Relaxed structures: Ga4P3Sb

In Ga4P3Sb, one Sb atom in 4 was replaced by Si or As. All runs used one cell of 32 atoms, in which the atoms and the lattice relaxed.

Ga4P3Sb (P1), relaxed in r2SCAN+D4+SOC (our DFT code):
32
Lattice="6.5598 -5.9307 -0.0001 5.3686 1.9786 6.758 -7.7525 -1.9767 6.7557" pbc="T T T"
Ga 2.792 -1.977 1.656
Sb 5.353 -5.93 2.108
Ga 6.049 -3.953 3.554
Ga -0.511 -1.977 3.554
P 1.82 -5.93 3.849
P 8.38 -3.952 3.85
P 1.82 -1.976 3.849
Ga 2.438 -3.953 5.066
Ga -4.122 -1.977 5.065
Ga 2.438 0.001 5.066
P 4.779 -3.953 5.498
P -1.781 -1.976 5.498
P 4.779 0.001 5.499
Ga -1.134 -3.954 6.624
Ga 5.426 -1.976 6.625
Ga -1.134 0 6.624
P 1.165 -3.953 7.117
P -5.395 -1.976 7.117
P 7.726 -1.975 7.118
P 1.166 0.001 7.118
Ga 1.6 -5.93 8.412
Ga 8.16 -3.953 8.413
Ga 1.6 -1.976 8.413
Sb 4.161 -5.929 8.865
Sb -2.399 -3.952 8.865
Sb 4.161 -1.974 8.866
Ga 4.857 -3.952 10.311
Ga -1.703 -1.976 10.311
P 0.628 -1.975 10.606
Ga 1.246 -3.952 11.822
P 3.587 -3.952 12.255
Ga -2.326 0.001 13.381

Ga4P3Sb (P1), relaxed in LDA (CP2K):
32
Lattice="6.5211 -5.8973 -0.0012 5.3367 1.9686 6.7175 -7.7081 -1.9659 6.7163" pbc="T T T"
Ga 2.777 -1.966 1.646
Sb 5.321 -5.896 2.095
Ga 6.01 -3.93 3.53
Ga -0.511 -1.965 3.53
P 1.807 -5.897 3.825
P 8.33 -3.929 3.825
P 1.808 -1.964 3.826
Ga 2.423 -3.931 5.034
Ga -4.098 -1.966 5.035
Ga 2.424 0.001 5.035
P 4.75 -3.93 5.466
P -1.772 -1.965 5.466
P 4.751 0.002 5.467
Ga -1.129 -3.932 6.586
Ga 5.393 -1.965 6.587
Ga -1.129 0 6.587
P 1.159 -3.93 7.074
P -5.363 -1.965 7.075
P 7.681 -1.963 7.075
P 1.16 0.002 7.075
Ga 1.59 -5.897 8.362
Ga 8.113 -3.93 8.362
Ga 1.591 -1.965 8.363
Sb 4.136 -5.894 8.812
Sb -2.386 -3.929 8.813
Sb 4.136 -1.962 8.813
Ga 4.825 -3.929 10.247
Ga -1.697 -1.964 10.247
P 0.622 -1.963 10.542
Ga 1.238 -3.929 11.751
P 3.565 -3.929 12.183
Ga -2.314 0.002 13.304

Si substituting for Sb in Ga4P3Sb (P1), 1 in 4, relaxed in r2SCAN (our DFT code):
32
Lattice="6.5815 -5.843 0.0158 5.4014 1.948 6.8151 -7.7525 -1.9373 6.7727" pbc="T T T"
Ga 2.802 -1.937 1.661
Sb 5.364 -5.837 2.117
Ga 6.109 -3.889 3.642
Ga -0.486 -1.961 3.628
P 1.81 -5.852 3.862
P 8.439 -3.891 3.871
P 1.843 -1.939 3.869
Ga 2.453 -3.898 5.106
Ga -4.107 -1.952 5.084
Ga 2.449 0.017 5.124
P 4.807 0.024 5.513
P 4.801 -3.913 5.557
P -1.769 -1.929 5.554
Ga -1.089 -3.911 6.653
Ga 5.461 -1.937 6.661
Ga -1.194 0 6.827
P -5.371 -1.913 7.143
P 1.209 -3.905 7.168
P 7.76 -1.944 7.175
P 1.155 0.006 7.164
Ga 1.816 -5.833 8.492
Ga 8.19 -3.901 8.492
Ga 1.623 -1.939 8.464
Si 4.182 -5.834 8.886
Sb -2.381 -3.855 8.896
Sb 4.194 -1.974 8.917
Ga 4.878 -4.071 10.326
Ga -1.704 -1.771 10.308
P 0.631 -1.931 10.65
Ga 1.275 -3.883 11.893
P 3.63 -3.889 12.294
Ga -2.271 0.022 13.456

Si substituting for Sb in Ga4P3Sb (P1), 1 in 4, relaxed in PBEsol (our DFT code):
32
Lattice="6.5661 -5.8219 0.0176 5.3904 1.9406 6.7989 -7.7328 -1.9306 6.7537" pbc="T T T"
Ga 2.793 -1.93 1.657
Sb 5.35 -5.817 2.111
Ga 6.096 -3.874 3.637
Ga -0.483 -1.953 3.621
P 1.807 -5.831 3.855
P 8.422 -3.878 3.86
P 1.843 -1.931 3.859
Ga 2.45 -3.884 5.094
Ga -4.094 -1.946 5.07
Ga 2.447 0.017 5.111
P 4.788 -3.902 5.547
P -1.766 -1.92 5.543
P 4.795 0.022 5.501
Ga -1.082 -3.896 6.636
Ga 5.451 -1.931 6.645
Ga -1.186 0 6.809
P 1.21 -3.892 7.149
P -5.355 -1.904 7.121
P 1.156 0.006 7.143
P 7.745 -1.938 7.157
Ga 1.62 -1.932 8.444
Ga 1.808 -5.812 8.471
Ga 8.169 -3.887 8.473
Si 4.171 -5.814 8.862
Sb -2.374 -3.841 8.873
Sb 4.186 -1.969 8.897
Ga 4.87 -4.061 10.303
Ga -1.697 -1.76 10.283
P 0.631 -1.925 10.623
Ga 1.275 -3.87 11.864
P 3.622 -3.874 12.265
Ga -2.261 0.022 13.419

Si substituting for Sb in Ga4P3Sb (P1), 1 in 4, relaxed in r2SCAN+D4+SOC (our DFT code):
32
Lattice="6.5533 -5.816 0.0194 5.3811 1.9378 6.7855 -7.7217 -1.9354 6.7443" pbc="T T T"
Ga 2.789 -1.929 1.655
Sb 5.34 -5.813 2.111
Ga 6.084 -3.869 3.629
Ga -0.483 -1.951 3.614
P 1.802 -5.829 3.85
P 8.406 -3.875 3.856
P 1.837 -1.932 3.854
Ga 2.443 -3.883 5.087
Ga -4.09 -1.948 5.064
Ga 2.441 0.016 5.102
P 4.78 -3.901 5.537
P -1.763 -1.924 5.533
P 4.787 0.02 5.491
Ga -1.084 -3.897 6.626
Ga 5.439 -1.93 6.634
Ga 5.365 -5.817 6.817
P 1.204 -3.894 7.139
P -5.349 -1.911 7.113
P 7.73 -1.939 7.146
P 1.152 0.001 7.132
Ga 1.615 -1.935 8.43
Ga 1.805 -5.813 8.459
Ga 8.155 -3.886 8.459
Si 4.163 -5.814 8.852
Sb -2.372 -3.845 8.86
Sb 4.176 -1.97 8.882
Ga 4.859 -4.056 10.284
Ga -1.698 -1.764 10.265
P 0.628 -1.929 10.606
Ga 1.269 -3.873 11.845
P 3.614 -3.879 12.245
Ga -2.261 0.014 13.398

Si substituting for Sb in Ga4P3Sb (P1), 1 in 4, relaxed in LDA (CP2K):
32
Lattice="6.5188 -5.7862 0.0163 5.3503 1.9286 6.7447 -7.6783 -1.9188 6.7023" pbc="T T T"
Ga 2.778 -1.918 1.645
Sb 5.312 -5.78 2.096
Ga 6.049 -3.85 3.603
Ga -0.482 -1.941 3.587
P 1.793 -5.795 3.823
P 8.36 -3.854 3.828
P 1.828 -1.92 3.829
Ga -4.066 -1.934 5.031
Ga 2.431 -3.861 5.054
Ga 2.428 0.017 5.071
P 4.753 -3.878 5.504
P -1.753 -1.909 5.499
P 4.76 0.023 5.457
Ga -1.079 -3.873 6.586
Ga 5.408 -1.918 6.596
Ga -1.181 0 6.756
P 1.199 -3.869 7.094
P -5.317 -1.893 7.068
P 7.688 -1.926 7.101
P 1.145 0.005 7.088
Ga 1.797 -5.777 8.405
Ga 8.114 -3.863 8.405
Ga 1.611 -1.921 8.378
Si 4.14 -5.778 8.793
Sb -2.358 -3.817 8.806
Sb 4.155 -1.958 8.828
Ga 4.832 -4.034 10.217
Ga -1.689 -1.752 10.197
P 0.624 -1.913 10.539
Ga 1.263 -3.846 11.77
P 3.594 -3.851 12.167
Ga -2.249 0.022 13.318

As substituting for Sb in Ga4P3Sb (P1), 1 in 4, relaxed in r2SCAN (our DFT code):
32
Lattice="6.5537 -5.926 -0.0005 5.3629 1.9767 6.7475 -7.7455 -1.9751 6.7464" pbc="T T T"
Ga 2.79 -1.977 1.651
Sb 5.352 -5.926 2.11
Ga 6.058 -3.95 3.565
Ga -0.513 -1.977 3.579
P 1.791 -5.947 3.832
P 8.401 -3.947 3.839
P 1.821 -1.971 3.849
Ga 2.425 -3.96 5.051
Ga -4.113 -1.984 5.057
Ga 2.424 0.009 5.075
P 4.768 -3.967 5.512
P -1.778 -1.976 5.534
P 4.779 0.031 5.46
Ga -1.111 -3.986 6.61
Ga 5.413 -1.954 6.591
Ga -1.194 -0.001 6.723
P 1.195 -3.964 7.121
P -5.362 -1.961 7.119
P 7.71 -1.974 7.106
P 1.133 0.003 7.127
Ga 1.72 -5.927 8.423
Ga 8.151 -3.95 8.405
Ga 1.601 -1.97 8.403
Sb 4.162 -1.977 8.85
As 4.157 -5.924 8.85
Sb -2.393 -3.946 8.85
Ga 4.815 -4.042 10.206
Ga -1.748 -1.881 10.21
P 0.593 -1.958 10.575
Ga 1.228 -3.939 11.802
P 3.583 -3.961 12.192
Ga 4.243 -5.908 13.365

As substituting for Sb in Ga4P3Sb (P1), 1 in 4, relaxed in PBEsol (our DFT code):
32
Lattice="6.536 -5.9092 -0.0006 5.3489 1.9719 6.7296 -7.725 -1.9696 6.728" pbc="T T T"
Ga 2.777 -1.972 1.645
Sb 5.336 -5.909 2.103
Ga 6.044 -3.94 3.559
Ga -0.51 -1.97 3.574
P 1.787 -5.93 3.823
P 8.38 -3.935 3.829
P 1.819 -1.965 3.839
Ga 2.42 -3.948 5.035
Ga -4.101 -1.98 5.042
Ga 2.418 0.009 5.062
P 4.765 0.033 5.446
P 4.753 -3.956 5.5
P -1.775 -1.971 5.524
Ga -1.106 -3.977 6.59
Ga 5.399 -1.948 6.571
Ga -1.19 -0.001 6.705
P 1.195 -3.952 7.101
P -5.346 -1.955 7.098
P 7.691 -1.968 7.086
P 1.133 0.004 7.106
Ga 1.712 -5.91 8.399
Ga 8.125 -3.938 8.382
Ga 1.594 -1.964 8.381
As 4.144 -5.907 8.825
Sb -2.389 -3.937 8.825
Sb 4.151 -1.968 8.825
Ga 4.804 -4.03 10.18
Ga -1.743 -1.876 10.183
P 0.591 -1.953 10.547
Ga 1.225 -3.927 11.77
P 3.572 -3.949 12.159
Ga 4.234 -5.89 13.327

As substituting for Sb in Ga4P3Sb (P1), 1 in 4, relaxed in r2SCAN+D4+SOC (our DFT code):
32
Lattice="6.5271 -5.9008 -0.0003 5.3413 1.9683 6.7198 -7.7139 -1.9665 6.7182" pbc="T T T"
Ga 2.777 -1.969 1.644
Sb 5.329 -5.901 2.101
Ga 6.035 -3.934 3.552
Ga -0.509 -1.968 3.566
P 1.785 -5.922 3.817
P 8.368 -3.93 3.823
P 1.816 -1.963 3.834
Ga 2.416 -3.943 5.029
Ga -4.096 -1.976 5.036
Ga 2.414 0.009 5.055
P 4.759 0.032 5.438
P 4.747 -3.95 5.49
P -1.772 -1.968 5.513
Ga -1.106 -3.97 6.582
Ga 5.391 -1.946 6.563
Ga 5.337 -5.901 6.695
P 1.192 -3.947 7.092
P -5.34 -1.953 7.089
P 7.679 -1.966 7.076
P 1.129 0.003 7.097
Ga 1.713 -5.902 8.388
Ga 8.117 -3.933 8.37
Ga 1.594 -1.961 8.368
As 4.139 -5.899 8.813
Sb -2.384 -3.93 8.813
Sb 4.145 -1.967 8.813
Ga 4.797 -4.025 10.164
Ga -1.74 -1.873 10.167
P 0.591 -1.95 10.532
Ga 1.224 -3.922 11.753
P 3.568 -3.944 12.141
Ga 4.227 -5.882 13.309

As substituting for Sb in Ga4P3Sb (P1), 1 in 4, relaxed in HSE06 (our DFT code):
32
Lattice="6.5677 -5.9395 0.0011 5.3745 1.9796 6.7631 -7.7608 -1.9798 6.7612" pbc="T T T"
Ga 2.797 -1.982 1.655
Sb 5.363 -5.94 2.117
Ga 6.07 -3.959 3.572
Ga -0.514 -1.982 3.584
P 1.797 -5.961 3.842
P 8.418 -3.957 3.848
P 1.826 -1.977 3.858
Ga 2.43 -3.969 5.063
Ga -4.122 -1.989 5.068
Ga 2.428 0.008 5.086
P 4.778 -3.976 5.526
P -1.782 -1.981 5.546
P 4.788 0.03 5.474
Ga -1.113 -3.994 6.626
Ga 5.425 -1.96 6.609
Ga -1.194 -0.001 6.738
P 1.199 -3.974 7.139
P -5.373 -1.967 7.136
P 7.728 -1.98 7.124
P 1.139 0.001 7.144
Ga 1.724 -5.941 8.442
Ga 8.17 -3.96 8.426
Ga 1.607 -1.975 8.423
As 4.166 -5.939 8.872
Sb -2.398 -3.955 8.871
Sb 4.171 -1.985 8.871
Ga 4.827 -4.052 10.231
Ga -1.75 -1.887 10.233
P 0.596 -1.965 10.599
Ga 1.231 -3.95 11.829
P 3.592 -3.972 12.222
Ga 4.254 -5.923 13.398

As substituting for Sb in Ga4P3Sb (P1), 1 in 4, relaxed in LDA (CP2K):
32
Lattice="6.491 -5.8681 -0.0011 5.3116 1.9582 6.6821 -7.6721 -1.9558 6.6813" pbc="T T T"
Ga 2.763 -1.958 1.635
Sb 5.299 -5.869 2.089
Ga 5.999 -3.912 3.528
Ga -0.509 -1.958 3.544
P 1.774 -5.888 3.796
P 8.32 -3.908 3.8
P 1.805 -1.951 3.811
Ga 2.403 -3.92 5
Ga -4.074 -1.965 5.008
Ga 2.402 0.01 5.026
P 4.733 0.032 5.408
P 4.721 -3.927 5.459
P -1.763 -1.957 5.482
Ga -1.102 -3.948 6.547
Ga 5.361 -1.935 6.528
Ga -1.182 0 6.656
P 7.637 -1.954 7.037
P -5.311 -1.942 7.049
P 1.185 -3.924 7.051
P 1.125 0.003 7.056
Ga 1.7 -5.868 8.34
Ga 8.072 -3.912 8.324
Ga 1.586 -1.95 8.322
As 4.116 -5.866 8.762
Sb -2.372 -3.909 8.764
Sb 4.122 -1.956 8.764
Ga 4.768 -3.999 10.107
Ga -1.732 -1.865 10.111
P 0.587 -1.939 10.473
Ga 1.216 -3.9 11.688
P 3.547 -3.921 12.074
Ga 4.201 -5.849 13.237
